Relaxed structures: Ga8TeSe6S

One point defect at a time was put into Ga8TeSe6S: Ga vacancy (site 2 of 8); Ga vacancy (site 3 of 8); Se vacancy (site 3 of 6). The perfect cell has 48 atoms. Its lattice was held, and the atoms relaxed.

Ga8TeSe6S (P3m1), relaxed in r2SCAN+D3(BJ):
{"group": "P3m1", "cell": {"a": 3.776, "c": 32.26}, "sites": [["Ga", "1a", 0, 0, 0.0437], ["Ga", "1a", 0, 0, 0.4574], ["Ga", "1a", 0, 0, 0.5328], ["Ga", "1a", 0, 0, 0.9683], ["Ga", "1b", "1/3", "2/3", 0.7195], ["Ga", "1b", "1/3", "2/3", 0.7945], ["Ga", "1c", "2/3", "1/3", 0.2084], ["Ga", "1c", "2/3", "1/3", 0.284], ["S", "1a", 0, 0, 0.1783], ["Se", "1a", 0, 0, 0.3194], ["Se", "1a", 0, 0, 0.83], ["Se", "1b", "1/3", "2/3", 0.0791], ["Se", "1b", "1/3", "2/3", 0.9328], ["Se", "1c", "2/3", "1/3", 0.422], ["Se", "1c", "2/3", "1/3", 0.5683], ["Te", "1a", 0, 0, 0.6765]]}

Ga8TeSe6S (P3m1), relaxed in rVV10:
{"group": "P3m1", "cell": {"a": 3.865, "c": 32.165}, "sites": [["Ga", "1a", 0, 0, 0.0448], ["Ga", "1a", 0, 0, 0.4567], ["Ga", "1a", 0, 0, 0.5337], ["Ga", "1a", 0, 0, 0.9677], ["Ga", "1b", "1/3", "2/3", 0.7185], ["Ga", "1b", "1/3", "2/3", 0.7952], ["Ga", "1c", "2/3", "1/3", 0.2073], ["Ga", "1c", "2/3", "1/3", 0.2845], ["S", "1a", 0, 0, 0.1766], ["Se", "1a", 0, 0, 0.3209], ["Se", "1a", 0, 0, 0.8316], ["Se", "1b", "1/3", "2/3", 0.0811], ["Se", "1b", "1/3", "2/3", 0.9313], ["Se", "1c", "2/3", "1/3", 0.4203], ["Se", "1c", "2/3", "1/3", 0.5702], ["Te", "1a", 0, 0, 0.6746]]}

A neutral Ga vacancy (site 2 of 8) in Ga8TeSe6S (P3m1), 48-atom cell, relaxed in r2SCAN+D3(BJ):
47
Lattice="0 6.5394 0 -5.6633 -3.2697 0 0 0 32.2597" pbc="T T T"
Ga -5.662 -3.265 1.367
Ga -3.774 0.005 1.367
Ga -1.886 3.275 1.367
Se -3.774 -2.174 2.514
Se -5.662 1.095 2.514
Se -1.886 1.095 2.514
S -5.662 -3.094 5.864
S -3.775 0.173 5.866
S -1.885 3.443 5.866
Ga -1.885 -0.914 6.846
Ga -3.775 2.355 6.846
Ga -5.662 -0.915 6.85
Ga -5.662 -0.909 9.294
Ga -1.884 -0.906 9.287
Ga -3.776 2.364 9.287
Se -5.662 -3.089 10.438
Se -3.77 0.185 10.433
Se -1.89 3.455 10.433
Se -5.662 -0.739 13.686
Se -1.79 -0.747 13.954
Se -3.87 2.522 13.954
Ga -3.799 0.262 14.979
Ga -1.861 3.532 14.979
Ga -5.662 -2.747 15.067
Ga -3.69 -0.369 17.345
Ga -1.97 2.901 17.345
Se -5.662 -1.965 17.416
Se -3.788 1.763 18.414
Se -1.872 5.033 18.414
Te -3.775 -0.167 21.594
Te -5.662 3.113 21.574
Te -1.885 3.103 21.594
Ga -5.662 0.942 22.996
Ga -1.88 0.928 23.001
Ga -3.78 4.197 23.001
Ga -5.662 0.945 25.423
Ga -1.886 0.934 25.427
Ga -3.774 4.203 25.427
Se -3.777 -0.152 26.571
Se -5.662 3.119 26.581
Se -1.883 3.117 26.571
Se -5.662 1.085 30.04
Se -1.886 1.085 30.04
Se -3.774 4.355 30.04
Ga -3.774 -0.004 31.19
Ga -5.662 3.265 31.19
Ga -1.886 3.265 31.19

A neutral Ga vacancy (site 2 of 8) in Ga8TeSe6S (P3m1), 48-atom cell, relaxed in rVV10:
47
Lattice="0 6.6949 0 -5.7979 -3.3474 0 0 0 32.1651" pbc="T T T"
Ga -3.864 -0.003 1.408
Ga -5.796 3.344 1.408
Ga -1.931 3.344 1.408
Se -5.796 1.113 2.579
Se -1.931 1.113 2.579
Se -3.863 4.461 2.579
S -5.796 -3.162 5.77
S -3.864 0.183 5.773
S -1.93 3.53 5.773
Ga -5.796 -0.93 6.774
Ga -1.929 -0.929 6.769
Ga -3.865 2.418 6.769
Ga -5.796 -0.924 9.268
Ga -1.928 -0.92 9.261
Ga -3.866 2.428 9.261
Se -5.796 -3.155 10.439
Se -3.859 0.197 10.432
Se -1.936 3.544 10.432
Se -5.796 -0.767 13.569
Se -1.835 -0.776 13.825
Se -3.96 2.572 13.825
Ga -3.885 0.262 14.893
Ga -1.909 3.609 14.893
Ga -5.796 -2.83 14.962
Ga -3.787 -0.381 17.313
Ga -2.007 2.967 17.313
Se -5.796 -2.041 17.39
Se -3.891 1.814 18.4
Se -1.904 5.161 18.4
Te -3.864 -0.16 21.505
Te -5.796 3.199 21.48
Te -1.93 3.187 21.505
Ga -5.796 0.977 22.925
Ga -1.923 0.961 22.932
Ga -3.871 4.309 22.932
Ga -5.796 0.977 25.406
Ga -1.931 0.962 25.413
Ga -3.864 4.31 25.413
Se -3.867 -0.148 26.584
Se -5.796 3.201 26.596
Se -1.927 3.199 26.584
Se -5.796 1.1 29.91
Se -1.931 1.1 29.91
Se -3.864 4.447 29.91
Ga -3.864 -0.015 31.086
Ga -5.796 3.332 31.086
Ga -1.931 3.332 31.086

A neutral Ga vacancy (site 3 of 8) in Ga8TeSe6S (P3m1), 48-atom cell, relaxed in r2SCAN+D3(BJ):
47
Lattice="0 6.5394 0 -5.6633 -3.2697 0 0 0 32.2597" pbc="T T T"
Ga -3.882 -0.055 1.345
Ga -0.108 -0.057 1.34
Ga -1.993 3.213 1.345
Se -3.883 -2.237 2.487
Se -1.993 1.034 2.49
Se -0.106 4.305 2.49
S -3.803 -0.01 5.744
S -0.027 -0.01 5.744
S -1.915 3.259 5.744
Ga -1.914 -1.1 6.721
Ga -3.802 2.17 6.721
Ga -0.026 2.17 6.721
Ga -1.908 -1.096 9.16
Ga -3.796 2.174 9.16
Ga -0.02 2.174 9.16
Se -3.795 -0.006 10.304
Se -0.02 -0.006 10.305
Se -1.907 3.264 10.304
Se -5.588 -1.037 13.664
Se -1.818 -1.044 13.674
Se -3.696 2.226 13.664
Ga -5.585 -3.219 14.801
Ga -3.704 0.052 14.821
Ga -1.812 3.314 14.821
Ga -5.572 -3.211 17.23
Ga -3.698 0.057 17.256
Ga -1.804 3.316 17.256
Se -5.579 -1.047 18.401
Se -1.794 -1.03 18.378
Se -3.701 2.24 18.401
Te -3.423 0.061 21.763
Te -1.664 3.553 21.763
Te -4.826 -2.781 22.94
Ga -5.369 1.15 23.169
Ga -1.693 1.323 23.169
Ga -4.129 -2.378 25.524
Ga -2.084 0.993 25.542
Ga -0.187 4.246 25.542
Se -3.971 -0.197 26.626
Se -2.161 3.207 26.626
Se -0.261 -0.146 26.787
Se -3.889 -2.24 30.025
Se -2.006 1.032 30.022
Se -0.114 4.294 30.022
Ga -3.89 -0.061 31.172
Ga -0.115 -0.061 31.165
Ga -2.003 3.209 31.172

A neutral Ga vacancy (site 3 of 8) in Ga8TeSe6S (P3m1), 48-atom cell, relaxed in rVV10:
47
Lattice="0 6.6949 0 -5.7979 -3.3474 0 0 0 32.1651" pbc="T T T"
Ga -3.971 -0.055 1.384
Ga -0.108 -0.057 1.379
Ga -2.038 3.292 1.384
Se -3.973 -2.288 2.551
Se -2.037 1.06 2.554
Se -0.105 4.409 2.554
S -3.894 -0.011 5.672
S -0.029 -0.011 5.672
S -1.962 3.336 5.672
Ga -1.96 -1.126 6.663
Ga -3.893 2.221 6.663
Ga -0.028 2.221 6.663
Ga -1.954 -1.122 9.15
Ga -3.886 2.225 9.151
Ga -0.021 2.225 9.151
Se -3.886 -0.006 10.321
Se -0.021 -0.006 10.321
Se -1.953 3.341 10.321
Se -5.727 -1.064 13.562
Se -1.87 -1.074 13.575
Se -3.79 2.275 13.562
Ga -5.725 -3.3 14.725
Ga -3.799 0.05 14.748
Ga -1.861 3.388 14.748
Ga -5.706 -3.289 17.203
Ga -3.794 0.055 17.235
Ga -1.854 3.39 17.235
Se -5.718 -1.076 18.408
Se -1.839 -1.056 18.376
Se -3.796 2.29 18.408
Te -3.521 0.058 21.633
Te -1.715 3.625 21.633
Te -4.913 -2.831 22.823
Ga -5.51 1.204 23.047
Ga -1.717 1.33 23.047
Ga -4.215 -2.428 25.485
Ga -2.126 1.017 25.48
Ga -0.187 4.354 25.48
Se -4.061 -0.192 26.602
Se -2.202 3.282 26.602
Se -0.26 -0.144 26.764
Se -3.979 -2.292 29.892
Se -2.053 1.058 29.891
Se -0.115 4.396 29.891
Ga -3.981 -0.062 31.067
Ga -0.115 -0.061 31.059
Ga -2.049 3.287 31.067

A neutral Se vacancy (site 3 of 6) in Ga8TeSe6S (P3m1), 48-atom cell, relaxed in r2SCAN+D3(BJ):
47
Lattice="0 6.5394 0 -5.6633 -3.2697 0 0 0 32.2597" pbc="T T T"
Ga -3.786 0.009 1.427
Ga -0.011 0.009 1.434
Ga -1.899 3.278 1.427
Se -3.783 -2.169 2.575
Se -1.902 1.1 2.576
Se -0.011 4.365 2.575
S -0.026 0.017 5.7
S -3.813 0.019 5.893
S -1.921 3.296 5.893
Ga -3.874 2.239 6.729
Ga -1.864 -1.038 6.835
Ga -0.031 2.137 6.835
Ga -3.745 2.165 9.188
Ga -1.603 -0.796 9.283
Ga -0.11 1.79 9.283
Se -3.808 -0.047 10.293
Se -1.861 3.325 10.293
Se -5.654 -1.104 13.541
Se -3.775 2.182 13.538
Se -1.869 5.452 13.541
Ga -3.767 -0.002 14.677
Ga -5.653 3.266 14.703
Ga -1.88 3.267 14.677
Ga -3.767 -0.002 17.113
Ga -5.654 3.267 17.132
Ga -1.88 3.267 17.113
Se -5.655 -1.087 18.266
Se -3.762 2.175 18.267
Se -1.884 5.444 18.266
Te -5.662 -3.268 21.796
Te -3.774 0.002 21.797
Te -1.887 3.271 21.797
Ga -3.775 -2.178 23.187
Ga -5.662 1.092 23.187
Ga -1.887 1.092 23.187
Ga -3.775 -2.178 25.608
Ga -1.887 1.092 25.608
Ga 0 4.362 25.608
Se -3.775 0.002 26.755
Se 0 0.002 26.756
Se -1.887 3.272 26.755
Se -3.787 -2.172 30.11
Se -1.897 1.097 30.109
Se -0.01 4.369 30.11
Ga -3.785 0.009 31.254
Ga -0.011 0.009 31.26
Ga -1.898 3.278 31.254

A neutral Se vacancy (site 3 of 6) in Ga8TeSe6S (P3m1), 48-atom cell, relaxed in rVV10:
47
Lattice="0 6.6949 0 -5.7979 -3.3474 0 0 0 32.1651" pbc="T T T"
Ga -3.875 0.008 1.459
Ga -0.01 0.008 1.468
Ga -1.942 3.355 1.459
Se -3.871 -2.221 2.632
Se -1.946 1.126 2.634
Se -0.01 4.466 2.632
S -0.025 0.017 5.636
S -3.903 0.028 5.809
S -1.973 3.37 5.809
Ga -3.962 2.29 6.647
Ga -1.917 -1.07 6.781
Ga -0.03 2.199 6.781
Ga -3.823 2.21 9.167
Ga -1.644 -0.827 9.295
Ga -0.103 1.841 9.295
Se -3.901 -0.042 10.325
Se -1.912 3.403 10.325
Se -5.789 -1.132 13.447
Se -3.868 2.235 13.443
Se -1.912 5.584 13.447
Ga -3.857 -0.001 14.607
Ga -5.788 3.344 14.638
Ga -1.926 3.345 14.607
Ga -3.857 -0.001 17.092
Ga -5.79 3.345 17.115
Ga -1.925 3.345 17.092
Se -5.79 -1.111 18.274
Se -3.852 2.226 18.275
Se -1.93 5.574 18.274
Te -5.797 -3.345 21.673
Te -3.865 0.002 21.674
Te -1.932 3.35 21.674
Ga -3.865 -2.23 23.087
Ga -5.797 1.118 23.087
Ga -1.932 1.118 23.087
Ga -3.866 -2.229 25.558
Ga -1.932 1.118 25.558
Ga 0 4.466 25.558
Se -3.865 0.002 26.731
Se 0 0.002 26.732
Se -1.933 3.35 26.731
Se -3.876 -2.225 29.974
Se -1.94 1.123 29.972
Se -0.009 4.473 29.974
Ga -3.874 0.008 31.143
Ga -0.01 0.008 31.15
Ga -1.942 3.355 31.143
